Relaxed structures: Cd2AsCl

In Cd2AsCl, every Cl atom was replaced by F, Br or I. Each began in the structure of Cd2AsCl, and the atoms and the lattice relaxed within its symmetry.

Cd2AsCl (P3m1), relaxed in PBE (VASP):
{"group": "P3m1", "cell": {"a": 4.513, "c": 7.102}, "sites": [["As", "1b", "1/3", "2/3", 0.9018], ["Cd", "1a", 0, 0, 0.9332], ["Cd", "1b", "1/3", "2/3", 0.54], ["Cl", "1a", 0, 0, 0.3789]]}

Cd2AsBr (P3m1), held on the lattice of Cd2AsCl, relaxed in PBE (VASP):
{"group": "P3m1", "cell": {"a": 4.512, "c": 7.081}, "sites": [["As", "1b", "1/3", "2/3", 0.9094], ["Br", "1a", 0, 0, 0.3687], ["Cd", "1a", 0, 0, 0.927], ["Cd", "1b", "1/3", "2/3", 0.5489]]}
